BaCa2Al (P4/mmm)

This crystal was built from BaCa2Mg (P4/mmm) by replacing Mg by Al.

r2SCAN: meta-GGA DFT (our DFT code), gave the structure
HSE06: hybrid DFT (our DFT code), relaxed for itself

Computing times, on virtual CPUs of a shared AMD EPYC server
Method | k-points | One run
r2SCAN (our DFT code) | 10×10×4 | 50 s on 1 CPU
r2SCAN+SOC (our DFT code) | 10×10×4 | 82 s on 1 CPU
HSE06 (our DFT code) | 8×8×3 | 53 s on 2 CPUs
HISS+SOC (our DFT code) | 8×8×3 | 1.8 min on 8 CPUs
One run is the wall time to compute the 4-atom cell from scratch, at fixed geometry with those k-points, plus any analysis of its bands, orbitals and charges, which differs between methods.

The plasma energy is the unscreened one, from the bands' slopes on the Fermi surface, which was sampled on a fine grid of its own, and not on the k-mesh. It is not the plasmon's energy, which is shifted by transitions between bands. Among metals that have been measured, Drude fits to optical data mostly come within 10% of such values for simple and noble metals. They are up to about 40% lower for transition metals and their compounds, and lower still for strongly correlated ones. The mean over directions is a root mean square. The product ρλ of resistivity and mean free path follows from the Fermi surface alone, which was sampled on a fine grid of its own, and not on the k-mesh. It assumes one mean free path λ for all electrons, and gives neither ρ nor λ by itself. The smaller it is, the less resistivity a thin film's or wire's surfaces add. As a guide to real films it is rough: among metals that have been measured, fits to resistivity against thickness match it for some, and are larger for most, at times tenfold. The mean over directions is a harmonic one. HSE06 tends to make a metal's bands too wide and its moments too large, so a GGA is often nearer to measurement.

Method | Formation energy (eV/atom) | Volume per atom (Å³) | Drude plasma energy (mean over directions), in eV | Resistivity times mean free path, ρλ (mean over directions), in 10⁻¹⁶ Ω m²
r2SCAN | −0.067 | 38.40 | 3.75 | 15.7
HSE06 | −0.039 | 38.73 | n/a | n/a

It has no band gap in r2SCAN. It has none in HSE06 or HISS+SOC either. Local-orbital LDA in the program SIESTA disagrees on the volume per atom, giving 33.45 Å³.

At 0 K, PBEsol in our DFT code finds an imaginary vibration in a supercell of 288 atoms, which may only come from too few k-points, though PBEsol in the program VASP finds no imaginary vibration at the zone centre.

The crystal is tetragonal, P4/mmm (No. 123), with a = 3.830 Å, c = 10.470 Å. Its sites are Al 1b (0, 0, 1/2); Ca 2h (1/2, 1/2, 0.3274); Ba 1a (0, 0, 0).